Computed properties of Mn3SiGe (R-3m)

This crystal was built from Mn3Ge2 (R-3m) by replacing 50% of the Ge by Si in an ordered pattern.

Method
r2SCAN: meta-GGA DFT (VASP), gave the structure
PBEsol: plane-wave DFT (Quantum ESPRESSO), relaxed for itself
PET-OMat-S: machine-learned potential, relaxed for itself
LDA: plane-wave DFT (GPAW), at the r2SCAN geometry

Computing times, on virtual CPUs of a shared Intel Xeon server
Method | k-points | One run
r2SCAN (VASP) | 8×8×8 | not given
r2SCAN (GPAW) | 8×8×8 | 11 min on 8 CPUs
PBEsol (Quantum ESPRESSO) | 8×8×8 | not given
LDA (GPAW) | 8×8×8 | 4.9 min on 6 CPUs
SCAN+rVV10 (VASP) | 8×8×8 | not given
PET-OMat-S | n/a | under 1 s on 1 CPU
PBEsol+DMFT (w2dynamics) | 8×8×8 | not given
One run is the wall time to compute the 10-atom cell from scratch, at fixed geometry with those k-points, plus any analysis of its bands, orbitals and charges, which differs between methods. DMFT's k-points and times are for primitive cells, which can have fewer atoms, and one run covers its bands and all the iterations of its loop.

r2SCAN tends to overstate a metal's moments. The formation energy's elemental references include antiferromagnetic fcc Mn. The density of states is a broadened average over interpolated bands, and can be 20% or more from the value at the Fermi level itself. The spins were started parallel, and another order may lie lower.

Structure
data_Mn3SiGe
_symmetry_space_group_name_H-M 'R-3m'
_symmetry_Int_Tables_number 166
_cell_length_a 5.105
_cell_length_b 5.105
_cell_length_c 19.148
_cell_angle_alpha 90
_cell_angle_beta 90
_cell_angle_gamma 120
loop_
_atom_site_label
_atom_site_fract_x
_atom_site_fract_y
_atom_site_fract_z
Mn1 0.5004 0.0009 0.1065
Si1 0 0 0.1199
Ge1 0 0 0.3318

Properties
Property | r2SCAN | PBEsol | PET-OMat-S | LDA
Formation energy (eV/atom) | −0.118 | −0.231 | −0.216 | n/a
Spin moment per atom (μB) | 1.58 | 0.59 | n/a | 0.80
Volume per atom (Å³) | 14.41 | 12.67 | 13.32 | n/a
Bulk modulus (GPa) | n/a | n/a | 135 | n/a
Density of states within 0.4 eV of E_F (states/eV per atom) | 0.56 | 0.96 | n/a | 1.22

It has no band gap in r2SCAN, and the states at the Fermi level are mainly Mn d. Dynamical mean-field theory (PBEsol+DMFT in w2dynamics; U = 6 eV and J = 0.76 eV on Mn d) describes the paramagnet at 600 K. Such results depend on U and J. The paramagnet is a bad metal, in which d electrons of Mn scatter too strongly to form quasiparticles, so it has no mass enhancement. It has unscreened d moments of up to 2.0 μB.

Stability
At 0 K, PET-OMat-S finds no imaginary vibration in a supercell of 80 atoms. Its r2SCAN energy of mixing from Mn3Ge2 and Mn3Si2 in the R-3m structure is −3 meV/atom.